Relaxed structures: HfZrO4

Biaxial strain was applied to HfZrO4 in the (001) plane. Positive strain is tensile. Indices refer to the conventional cell of the ordered crystal (Pmmn). On the tetragonal axes of the simpler crystal in which Zr and Hf aren't told apart, (001) is of the type {001}. The atoms and the rest of the lattice relaxed, so that the only stress is the imposed one.

HfZrO4 (Pmmn), -1.6% biaxial strain in the (001) plane, relaxed in PBE (VASP):
{"group": "Pmmn", "origin": 2, "cell": {"a": 3.548, "b": 3.548, "c": 10.588}, "sites": [["Hf", "2a", 0.25, 0.25, 0.1241], ["O", "2b", 0.25, 0.75, 0.0269], ["O", "2b", 0.25, 0.75, 0.275], ["O", "2b", 0.25, 0.75, 0.5269], ["O", "2b", 0.25, 0.75, 0.7788], ["Zr", "2a", 0.25, 0.25, 0.6259]]}

HfZrO4 (Pmmn), -0.8% biaxial strain in the (001) plane, relaxed in PBE (VASP):
{"group": "Pmmn", "origin": 2, "cell": {"a": 3.576, "b": 3.577, "c": 10.547}, "sites": [["Hf", "2a", 0.25, 0.25, 0.1241], ["O", "2b", 0.25, 0.75, 0.0273], ["O", "2b", 0.25, 0.75, 0.2755], ["O", "2b", 0.25, 0.75, 0.5274], ["O", "2b", 0.25, 0.75, 0.7792], ["Zr", "2a", 0.25, 0.25, 0.6258]]}

HfZrO4 (Pmmn), +1.6% biaxial strain in the (001) plane, other dimensions held, relaxed in PBE (VASP):
{"group": "Pmmn", "origin": 2, "cell": {"a": 3.663, "b": 3.663, "c": 10.51}, "sites": [["Hf", "2a", 0.25, 0.25, 0.1242], ["O", "2b", 0.25, 0.75, 0.0301], ["O", "2b", 0.25, 0.75, 0.2783], ["O", "2b", 0.25, 0.75, 0.5301], ["O", "2b", 0.25, 0.75, 0.7819], ["Zr", "2a", 0.25, 0.25, 0.6258]]}
